Relaxed structures: WMoSSe3

In WMoSSe3, every W atom was replaced by V, Nb, Sn or Re. Each began in the structure of WMoSSe3, and the atoms and the lattice relaxed within its symmetry.

WMoSSe3 (P3m1), relaxed in rVV10 (VASP):
{"group": "P3m1", "cell": {"a": 3.324, "c": 12.989}, "sites": [["Mo", "1c", "2/3", "1/3", 0.742], ["S", "1a", 0, 0, 0.6244], ["Se", "1a", 0, 0, 0.8743], ["Se", "1c", "2/3", "1/3", 0.1212], ["Se", "1c", "2/3", "1/3", 0.3851], ["W", "1a", 0, 0, 0.2531]]}

VMoSSe3 (P3m1), spin-polarized, relaxed in rVV10 (VASP):
{"group": "P3m1", "cell": {"a": 3.33, "c": 12.804}, "sites": [["Mo", "1c", "2/3", "1/3", 0.7415], ["S", "1a", 0, 0, 0.6226], ["Se", "1a", 0, 0, 0.8756], ["Se", "1c", "2/3", "1/3", 0.1266], ["Se", "1c", "2/3", "1/3", 0.3801], ["V", "1a", 0, 0, 0.2536]]}

NbMoSSe3 (P3m1), relaxed in rVV10 (VASP):
{"group": "P3m1", "cell": {"a": 3.396, "c": 12.88}, "sites": [["Mo", "1c", "2/3", "1/3", 0.7423], ["Nb", "1a", 0, 0, 0.2528], ["S", "1a", 0, 0, 0.6257], ["Se", "1a", 0, 0, 0.8739], ["Se", "1c", "2/3", "1/3", 0.1178], ["Se", "1c", "2/3", "1/3", 0.3875]]}

SnMoSSe3 (P3m1), relaxed in rVV10 (VASP):
{"group": "P3m1", "cell": {"a": 3.535, "c": 12.873}, "sites": [["Mo", "1c", "2/3", "1/3", 0.7419], ["S", "1a", 0, 0, 0.6283], ["Se", "1a", 0, 0, 0.8706], ["Se", "1c", "2/3", "1/3", 0.1087], ["Se", "1c", "2/3", "1/3", 0.3972], ["Sn", "1a", 0, 0, 0.2533]]}

ReMoSSe3 (P3m1), spin-polarized, unstable to distortion according to a learned potential, relaxed in rVV10 (VASP) (doubtful):
{"group": "P3m1", "cell": {"a": 3.31, "c": 12.901}, "sites": [["Mo", "1c", "2/3", "1/3", 0.7414], ["Re", "1a", 0, 0, 0.254], ["S", "1a", 0, 0, 0.6225], ["Se", "1a", 0, 0, 0.8754], ["Se", "1c", "2/3", "1/3", 0.1204], ["Se", "1c", "2/3", "1/3", 0.3862]]}

VMoSSe3 (P3m1), held on the lattice of WMoSSe3, spin-polarized, relaxed in rVV10 (VASP):
{"group": "P3m1", "cell": {"a": 3.324, "c": 12.987}, "sites": [["Mo", "1c", "2/3", "1/3", 0.7417], ["S", "1a", 0, 0, 0.6241], ["Se", "1a", 0, 0, 0.8742], ["Se", "1c", "2/3", "1/3", 0.1279], ["Se", "1c", "2/3", "1/3", 0.3786], ["V", "1a", 0, 0, 0.2535]]}
